Computed properties of Cr4FeAl5 (P4/mmm)

This crystal was derived from Mn4FeAl5 (P4/mmm) by replacing Mn by Ti, then replacing Ti by Cr.

Method
Structure relaxed by PBEsol in the program VASP. Relaxed separately: the machine-learned potential MACE-MPA-0 and r2SCAN (VASP).

Computing times, on virtual CPUs of a shared Intel Xeon server
Method | k-points | One run
PBEsol (VASP) | 11×11×2 | 4.1 min on 2 CPUs
r2SCAN (VASP) | 11×11×2 | 4.3 min on 16 CPUs
MACE-MPA-0 | n/a | under 1 s on 1 CPU
One run is the wall time to compute the 10-atom cell from scratch, at fixed geometry with those k-points, plus any analysis of its bands, orbitals and charges, which differs between methods.

The cell's proportions changed by 35% as it relaxed. Optical values are for the mean permittivity over polarisations, from direct transitions, broadened by 0.1 eV or more, and lack excitons, local fields and phonons. They have a k-mesh of their own (16×16×4), which can leave them a few per cent off. Free electrons have Gaussian fillings of 0.2 eV here, and an assumed damping of 0.1 eV. In tests on known metals, the reflectance of orange or red light was typically 5 points off, but up to 30 in coloured ones such as copper and gold. In tests on known crystals, the index and extinction at 193 nm were typically 0.1 off, and at times 0.6. The spins were started parallel, and another order may lie lower.

Structure
The crystal is tetragonal (P4/mmm). Its primitive cell in extended XYZ format, in Å:
10
Lattice="2.983 0 0 0 2.983 0 0 0 14.7731" pbc="T T T"
Al 1.492 1.492 7.387
Al 1.492 1.492 1.331
Al 1.492 1.492 13.442
Al 1.492 1.492 4.366
Al 1.492 1.492 10.407
Cr 0 0 2.857
Cr 0 0 11.916
Cr 0 0 5.875
Cr 0 0 8.898
Fe 0 0 0

Properties
Formation energy (eV/atom): PBEsol gives −0.043, MACE-MPA-0 gives −0.059, r2SCAN gives −0.160
Spin moment per atom (μB): PBEsol gives 1.12, r2SCAN gives 1.33
Volume per atom (Å³): PBEsol gives 13.15, MACE-MPA-0 gives 13.63, r2SCAN gives 13.61
Reflectance at 589 nm (%): PBEsol gives 52.1, r2SCAN gives 50.2
Refractive index at 589 nm: PBEsol gives 3.13, r2SCAN gives 3.47
Extinction coefficient at 193 nm: PBEsol gives 2.20, r2SCAN gives 2.00
Bulk modulus (GPa): MACE-MPA-0 gives 109

It has no band gap in PBEsol, and the states at the Fermi level are mainly Cr d and Fe d.

Stability
At 0 K, MACE-MPA-0 finds a vibration that is very soft or unstable.